Relaxed structures: InGa6Sb7

One point defect at a time was put into InGa6Sb7: Ga vacancy (site 4 of 6); Ga vacancy (site 5 of 6); Sb vacancy (site 3 of 7). The perfect cell has 28 atoms. Its lattice was held, and the atoms relaxed.

InGa6Sb7 (P1), relaxed in PBEsol:
28
Lattice="0.0001 -8.7329 -0.0002 9.502 -2.1833 0.0026 -3.998 -4.3662 9.9049" pbc="T T T"
Ga 0.061 -8.733 0.004
Ga 0.061 -4.367 0.004
Sb 8.114 -8.735 0.43
Sb 8.114 -4.368 0.43
Ga 3.488 -6.548 1.482
Ga 3.488 -2.182 1.482
Sb 2.008 -8.733 1.802
Sb 2.008 -4.366 1.802
Ga 7.046 -8.733 2.851
Ga 7.046 -4.366 2.851
Sb 5.556 -10.918 3.151
Sb 5.556 -6.551 3.152
Ga 0.967 -8.732 4.235
Ga 0.967 -4.366 4.235
Sb -0.501 -10.917 4.64
Sb -0.501 -6.551 4.64
Ga 4.516 -10.916 5.587
Ga 4.516 -6.549 5.587
Sb 3.036 -8.734 5.885
Sb 3.036 -4.368 5.885
Ga -1.571 -10.915 7.069
Ga -1.571 -6.549 7.069
Sb 6.452 -10.917 7.405
Sb 6.452 -6.55 7.406
In 2.012 -13.097 8.489
In 2.012 -8.73 8.489
Sb 0.34 -10.915 8.891
Sb 0.34 -6.548 8.891

A neutral Ga vacancy (site 4 of 6) in InGa6Sb7 (P1), 28-atom cell, relaxed in PBEsol:
27
Lattice="0.0001 -8.7329 -0.0002 9.502 -2.1833 0.0026 -3.998 -4.3662 9.9049" pbc="T T T"
Ga 0.083 -4.366 0.019
Ga 0.125 -8.729 0.119
Sb 8.1 -4.365 0.378
Sb 8.118 -8.736 0.455
Ga 3.484 -6.604 1.543
Ga 3.459 -2.115 1.511
Sb 2.031 -4.366 1.845
Sb 1.949 -8.739 2.173
Ga 7.128 -8.746 2.933
Ga 7.127 -4.364 2.884
Sb 5.58 -10.927 3.141
Sb 5.599 -6.552 3.202
Ga 0.876 -4.366 4.267
Sb -0.31 -10.688 4.576
Sb -0.31 -6.765 4.624
Ga 4.462 -10.845 5.563
Sb 2.773 -8.739 5.573
Ga 4.447 -6.628 5.624
Sb 3.038 -4.362 5.854
Ga -1.58 -10.896 6.942
Ga -1.549 -6.527 6.971
Sb 6.434 -10.882 7.39
Sb 6.45 -6.55 7.429
In 1.983 -8.752 8.352
In 2.012 -13.109 8.473
Sb 0.274 -10.941 8.879
Sb 0.306 -6.559 8.888

A neutral Ga vacancy (site 4 of 6) in InGa6Sb7 (P1), 28-atom cell, relaxed in r2SCAN:
27
Lattice="0 -8.764 0 9.5418 -2.191 0.0013 -4.0162 -4.382 9.9386" pbc="T T T"
Ga 0.073 -4.381 0.016
Ga 0.104 -8.761 0.129
Sb 8.129 -4.383 0.382
Sb 8.148 -8.763 0.463
Ga 3.499 -6.608 1.529
Ga 3.493 -2.15 1.501
Sb 2.03 -4.38 1.839
Sb 2.008 -8.776 2.102
Ga 7.132 -8.766 2.935
Ga 7.14 -4.388 2.884
Sb 5.605 -10.97 3.147
Sb 5.605 -6.569 3.199
Ga 0.903 -4.384 4.278
Sb -0.373 -10.793 4.609
Sb -0.38 -6.722 4.655
Ga 4.501 -10.907 5.578
Sb 2.867 -8.772 5.621
Ga 4.485 -6.63 5.637
Sb 3.051 -4.378 5.885
Ga -1.59 -10.945 6.995
Ga -1.574 -6.544 7.023
Sb 6.463 -10.928 7.421
Sb 6.466 -6.568 7.475
In 1.996 -8.778 8.373
In 2.021 -13.155 8.511
Sb 0.292 -10.973 8.905
Sb 0.316 -6.583 8.908

A neutral Ga vacancy (site 5 of 6) in InGa6Sb7 (P1), 28-atom cell, relaxed in PBEsol:
27
Lattice="0.0001 -8.7329 -0.0002 9.502 -2.1833 0.0026 -3.998 -4.3662 9.9049" pbc="T T T"
Ga -0.006 -8.649 0.034
Ga 0.029 -4.454 0.069
Sb 8.143 -4.377 0.474
Sb 8.004 -8.745 0.829
Ga 3.57 -2.172 1.499
Ga 3.576 -6.571 1.557
Sb 2.016 -8.742 1.787
Sb 2.052 -4.371 1.83
Ga 6.947 -4.372 2.874
Sb 5.739 -10.699 3.078
Sb 5.753 -6.775 3.123
Ga 0.907 -8.664 4.212
Ga 0.905 -4.431 4.254
Sb -0.763 -6.55 4.372
Sb -0.51 -10.91 4.607
Ga 4.527 -10.884 5.475
Ga 4.55 -6.536 5.491
Sb 3.016 -8.699 5.869
Sb 3.043 -4.364 5.875
Ga -1.598 -6.553 6.976
Ga -1.572 -10.926 7.058
Sb 6.406 -10.935 7.408
Sb 6.418 -6.551 7.415
In 2.036 -8.736 8.511
In 2.127 -13.091 8.574
Sb 0.344 -6.528 8.833
Sb 0.348 -10.935 8.91

A neutral Ga vacancy (site 5 of 6) in InGa6Sb7 (P1), 28-atom cell, relaxed in r2SCAN:
27
Lattice="0 -8.764 0 9.5418 -2.191 0.0013 -4.0162 -4.382 9.9386" pbc="T T T"
Ga 0.017 -8.709 0.023
Ga 0.028 -4.449 0.058
Sb 8.165 -4.391 0.46
Sb 8.089 -8.786 0.745
Ga 3.564 -2.191 1.496
Ga 3.558 -6.578 1.552
Sb 2.029 -8.776 1.789
Sb 2.04 -4.379 1.828
Ga 6.993 -4.385 2.875
Sb 5.705 -10.791 3.099
Sb 5.703 -6.732 3.143
Ga 0.939 -8.724 4.225
Ga 0.931 -4.425 4.271
Sb -0.665 -6.578 4.439
Sb -0.512 -10.95 4.631
Ga 4.547 -10.933 5.514
Ga 4.55 -6.551 5.53
Sb 3.039 -8.738 5.895
Sb 3.051 -4.371 5.922
Ga -1.601 -6.577 6.999
Ga -1.575 -10.964 7.087
Sb 6.445 -10.972 7.43
Sb 6.454 -6.575 7.427
In 2.033 -8.768 8.53
In 2.101 -13.137 8.614
Sb 0.34 -10.965 8.944
Sb 0.341 -6.559 8.867

A neutral Sb vacancy (site 3 of 7) in InGa6Sb7 (P1), 28-atom cell, relaxed in PBEsol:
27
Lattice="0.0001 -8.7329 -0.0002 9.502 -2.1833 0.0026 -3.998 -4.3662 9.9049" pbc="T T T"
Ga 9.461 -6.538 0.023
Sb 8.308 -4.162 0.335
Sb 8.325 -8.915 0.375
Ga 3.463 -6.564 1.518
Ga 3.479 -2.159 1.54
Sb 1.917 -8.736 1.765
Sb 1.972 -4.357 1.815
Ga 7.169 -8.808 2.811
Ga 7.184 -4.288 2.793
Sb 5.703 -6.542 3.005
Sb 5.579 -10.923 3.166
Ga 0.821 -8.732 4.288
Ga 0.921 -4.376 4.252
Sb -0.599 -10.979 4.833
Sb -0.602 -6.497 4.828
Ga 4.267 -6.547 5.217
Ga 4.585 -10.939 5.63
Sb 3.011 -8.78 5.87
Sb 3.018 -4.346 5.946
Ga -1.833 -11.176 7.342
Ga -1.874 -6.279 7.306
Sb -3.017 -8.736 7.477
In 2.031 -8.697 8.545
In 2.061 -13.146 8.634
Sb 0.352 -10.937 8.912
Sb 0.267 -6.541 8.916
Ga -3.363 -4.336 9.201
